Computed properties of Hf4CN3 (P4/mmm)

The starting structure is that of HfN (Fm-3m), with 1/4 of the N replaced by C in one ordered arrangement.

How was it computed?
r2SCAN: meta-GGA DFT (our DFT code), gave the structure
PBEsol: plane-wave DFT (our DFT code), relaxed for itself

Computing times, on virtual CPUs of a shared AMD EPYC server
Method | k-points | One run
r2SCAN (our DFT code) | 12×12×4 | 52 s on 1 CPU
PBEsol (our DFT code) | 12×12×4 | 33 s on 1 CPU
LAK (VASP) | 12×12×4 | not given
mBEEF (VASP) | 12×12×4 | not given
HSE06 (our DFT code) | 10×10×3 | 45 s on 4 CPUs
HISS (our DFT code) | 10×10×3 | 46 s on 4 CPUs
One run is the wall time to compute the 8-atom cell from scratch, at fixed geometry with those k-points, plus any analysis of its bands, orbitals and charges, which differs between methods.

The formation energy's elemental references include diamond-cubic C. The resistivity is only the part that phonons cause in a perfect, ordered crystal, by the Boltzmann equation with harmonic phonons and no thermal expansion. In tests, half of 74 compounds measured 1.1 to 2 times r2SCAN's value, or 1.2 to 2.1 times PBEsol's, in part from their defects. A quarter measured more, carbides often several times as much, and a few about a third less than was computed. Spin-orbit coupling is left out, and can matter with Hf: in tests with Ta, W, Re, Ir and Pt, leaving it out put the resistivity 4 to 36% low. The mean over directions is the inverse of the mean conductivity, and is near a polycrystal's value.

What does the calculation predict?
Property | r2SCAN | PBEsol
Formation energy (eV/atom) | −1.736 | −1.692
Volume per atom (Å³) | 11.82 | 11.62
Resistivity from phonons at 300 K (mean over directions), in μΩ cm | 16.7 | 13.4
Bulk modulus (GPa) | n/a | 275

It has no band gap in r2SCAN, and the states at the Fermi level are mainly Hf d. It has none in HSE06 or HISS either.

What is known of its stability?
At 0 K, r2SCAN finds no imaginary vibration in a supercell of 256 atoms.

Where are the atoms?
The crystal is tetragonal, P4/mmm (No. 123), with a = 3.221 Å, c = 9.110 Å. Its sites are C 1a (0, 0, 0); N 1b (0, 0, 1/2), 2h (1/2, 1/2, 0.254); Hf 2g (0, 0, 0.246), 1d (1/2, 1/2, 1/2), 1c (1/2, 1/2, 0).